Relaxed structures: K2TiAs2

In K2TiAs2, one Ti atom in 6 was replaced by Sc, Nb or In. All runs used one cell of 30 atoms, in which the atoms and the lattice relaxed.

K2TiAs2 (Ibam), relaxed in r2SCAN (VASP):
{"group": "Ibam", "cell": {"a": 7.216, "b": 13.373, "c": 6.512}, "sites": [["As", "8j", 0.1828, 0.0983, 0], ["K", "8j", 0.1514, 0.3487, 0], ["Ti", "4a", 0, 0, 0.25]]}

K2TiAs2 (Ibam), relaxed in PBEsol (VASP):
{"group": "Ibam", "cell": {"a": 7.139, "b": 13.275, "c": 6.464}, "sites": [["As", "8j", 0.1836, 0.401, 0.5], ["K", "8j", 0.1531, 0.1513, 0.5], ["Ti", "4b", 0, 0.5, 0.25]]}

Sc substituting for Ti in K2TiAs2 (Ibam), 1 in 6, relaxed in r2SCAN (VASP):
{"group": "C2", "cell": {"a": 9.775, "b": 13.402, "c": 14.976, "beta": 103.08}, "sites": [["As", "4c", 0.0371, 0.6517, 0.1552], ["As", "4c", 0.0407, 0.346, 0.6432], ["As", "4c", 0.1256, 0.1525, 0.1911], ["As", "4c", 0.1301, 0.8468, 0.6849], ["As", "4c", 0.2045, 0.1509, 0.478], ["As", "4c", 0.2167, 0.8523, 0.9715], ["K", "4c", 0.0157, 0.4038, 0.1342], ["K", "4c", 0.0186, 0.5972, 0.6329], ["K", "4c", 0.1491, 0.9023, 0.1989], ["K", "4c", 0.1514, 0.0963, 0.7003], ["K", "4c", 0.1836, 0.9003, 0.4663], ["K", "4c", 0.185, 0.1, 0.967], ["Sc", "2a", 0, 0.7511, 0], ["Ti", "2b", 0, 0.2482, 0.5], ["Ti", "4c", 0.1651, 0.2492, 0.3341], ["Ti", "4c", 0.1678, 0.751, 0.8314]]}

Sc substituting for Ti in K2TiAs2 (Ibam), 1 in 6, relaxed in PBEsol (VASP):
{"group": "C2", "cell": {"a": 9.687, "b": 13.296, "c": 14.852, "beta": 103.17}, "sites": [["As", "4c", 0.0382, 0.6513, 0.1554], ["As", "4c", 0.0415, 0.3464, 0.6437], ["As", "4c", 0.125, 0.1522, 0.1907], ["As", "4c", 0.1291, 0.8471, 0.6846], ["As", "4c", 0.2055, 0.1505, 0.4785], ["As", "4c", 0.2172, 0.8527, 0.972], ["K", "4c", 0.0166, 0.4038, 0.1347], ["K", "4c", 0.0196, 0.5971, 0.6335], ["K", "4c", 0.1478, 0.9024, 0.1983], ["K", "4c", 0.1501, 0.0962, 0.6998], ["K", "4c", 0.1848, 0.9004, 0.4669], ["K", "4c", 0.1861, 0.1, 0.9676], ["Sc", "2a", 0, 0.7511, 0], ["Ti", "2b", 0, 0.2481, 0.5], ["Ti", "4c", 0.1652, 0.2493, 0.3342], ["Ti", "4c", 0.1677, 0.751, 0.8313]]}

Nb substituting for Ti in K2TiAs2 (Ibam), 1 in 6, spin-polarized, relaxed in r2SCAN (VASP):
{"group": "C2", "cell": {"a": 9.734, "b": 13.389, "c": 14.852, "beta": 102.44}, "sites": [["As", "4c", 0.0358, 0.3482, 0.644], ["As", "4c", 0.047, 0.6507, 0.1462], ["As", "4c", 0.1248, 0.8473, 0.6893], ["As", "4c", 0.1311, 0.1522, 0.1885], ["As", "4c", 0.2052, 0.1515, 0.4773], ["As", "4c", 0.2093, 0.8502, 0.9811], ["K", "4c", 0.015, 0.599, 0.6344], ["K", "4c", 0.0222, 0.402, 0.1338], ["K", "4c", 0.1445, 0.0975, 0.6984], ["K", "4c", 0.155, 0.9019, 0.2016], ["K", "4c", 0.1804, 0.0986, 0.9656], ["K", "4c", 0.1852, 0.9009, 0.4677], ["Nb", "2a", 0, 0.7502, 0], ["Ti", "2b", 0, 0.2498, 0.5], ["Ti", "4c", 0.1635, 0.7501, 0.8343], ["Ti", "4c", 0.1691, 0.2499, 0.3331]]}

Nb substituting for Ti in K2TiAs2 (Ibam), 1 in 6, spin-polarized, relaxed in PBEsol (VASP):
{"group": "C2", "cell": {"a": 9.654, "b": 13.27, "c": 14.774, "beta": 102.92}, "sites": [["As", "4c", 0.0381, 0.3489, 0.6443], ["As", "4c", 0.0436, 0.6507, 0.1464], ["As", "4c", 0.126, 0.8482, 0.6882], ["As", "4c", 0.1278, 0.1516, 0.1887], ["As", "4c", 0.2056, 0.151, 0.4778], ["As", "4c", 0.2089, 0.8496, 0.9802], ["K", "4c", 0.0173, 0.5989, 0.6342], ["K", "4c", 0.0207, 0.4015, 0.1345], ["K", "4c", 0.1456, 0.098, 0.6979], ["K", "4c", 0.151, 0.902, 0.2011], ["K", "4c", 0.1824, 0.0983, 0.9669], ["K", "4c", 0.1859, 0.9011, 0.4681], ["Nb", "2a", 0, 0.7499, 0], ["Ti", "2b", 0, 0.2499, 0.5], ["Ti", "4c", 0.1665, 0.7503, 0.8329], ["Ti", "4c", 0.1673, 0.25, 0.3335]]}

In substituting for Ti in K2TiAs2 (Ibam), 1 in 6, relaxed in r2SCAN (VASP):
{"group": "C2", "cell": {"a": 9.749, "b": 13.423, "c": 14.839, "beta": 102.22}, "sites": [["As", "4c", 0.0374, 0.3459, 0.644], ["As", "4c", 0.0462, 0.6484, 0.1572], ["As", "4c", 0.1252, 0.8458, 0.6871], ["As", "4c", 0.133, 0.1526, 0.1897], ["As", "4c", 0.2053, 0.1506, 0.4781], ["As", "4c", 0.2191, 0.857, 0.9734], ["In", "2a", 0, 0.7512, 0], ["K", "4c", 0.0172, 0.5972, 0.6333], ["K", "4c", 0.02, 0.4017, 0.1356], ["K", "4c", 0.1429, 0.0947, 0.6988], ["K", "4c", 0.153, 0.9014, 0.1944], ["K", "4c", 0.1846, 0.8996, 0.4657], ["K", "4c", 0.1851, 0.1054, 0.9641], ["Ti", "2b", 0, 0.2482, 0.5], ["Ti", "4c", 0.1596, 0.751, 0.8356], ["Ti", "4c", 0.17, 0.249, 0.333]]}

In substituting for Ti in K2TiAs2 (Ibam), 1 in 6, relaxed in PBEsol (VASP):
{"group": "C2", "cell": {"a": 9.665, "b": 13.309, "c": 14.709, "beta": 102.17}, "sites": [["As", "4c", 0.0379, 0.3462, 0.6445], ["As", "4c", 0.0485, 0.6478, 0.1581], ["As", "4c", 0.1237, 0.846, 0.6871], ["As", "4c", 0.1334, 0.1523, 0.189], ["As", "4c", 0.2063, 0.1503, 0.4784], ["As", "4c", 0.2204, 0.8578, 0.9741], ["In", "2a", 0, 0.751, 0], ["K", "4c", 0.018, 0.5972, 0.6336], ["K", "4c", 0.0211, 0.4017, 0.1364], ["K", "4c", 0.1409, 0.0945, 0.6981], ["K", "4c", 0.1526, 0.9016, 0.1943], ["K", "4c", 0.185, 0.1056, 0.9642], ["K", "4c", 0.1857, 0.8995, 0.4664], ["Ti", "2b", 0, 0.2481, 0.5], ["Ti", "4c", 0.1587, 0.751, 0.836], ["Ti", "4c", 0.1704, 0.249, 0.333]]}
